Relaxed structures: Li2MgMnPd4

The amount of In in Li2MgMnPd4 was varied, by putting it in place of one Pd atom (next to 4 Li, 1 Mg, 3 Mn and 6 Pd) in cells of 32 and 8 atoms. In each cell the atoms and the lattice relaxed.

In substituting for Pd (next to 4 Li, 1 Mg, 3 Mn and 6 Pd) in Li2MgMnPd4 (R-3m), 6.25% In, spin-polarized, relaxed in PBEsol (VASP):
{"group": "R3m", "cell": {"a": 8.606, "c": 21.154}, "sites": [["In", "3a", 0, 0, 0.127], ["Li", "3a", 0, 0, 0.2543], ["Li", "3a", 0, 0, 0.7497], ["Li", "9b", 0.002, 0.501, 0.2492], ["Li", "9b", 0.1723, 0.3446, 0.083], ["Mg", "3a", 0, 0, 0.9941], ["Mg", "9b", 0.1677, 0.3354, 0.3334], ["Mn", "3a", 0, 0, 0.5], ["Mn", "9b", 0.0119, 0.5059, 0.5015], ["Pd", "3a", 0, 0, 0.3768], ["Pd", "3a", 0, 0, 0.6226], ["Pd", "3a", 0, 0, 0.8729], ["Pd", "9b", 0.0007, 0.5004, 0.1263], ["Pd", "9b", 0.003, 0.5015, 0.8729], ["Pd", "9b", 0.1674, 0.3348, 0.9567], ["Pd", "9b", 0.1691, 0.3381, 0.7112]]}

In substituting for Pd (next to 4 Li, 1 Mg, 3 Mn and 6 Pd) in Li2MgMnPd4 (R-3m), 25% In, spin-polarized, relaxed in PBEsol (VASP):
8
Lattice="2.1846 -3.7838 0 -2.1846 -3.7838 0 2.1846 1.2613 -7.2125" pbc="T T T"
Pd 2.185 -1.261 -6.198
Li 2.185 -3.784 -5.511
In 0 -2.523 -4.482
Mn 0 -5.045 -3.477
Pd 2.185 -3.784 -2.796
Li 0 -2.523 -1.71
Pd 0 -5.045 -0.935
Mg 2.185 -3.784 -0.136
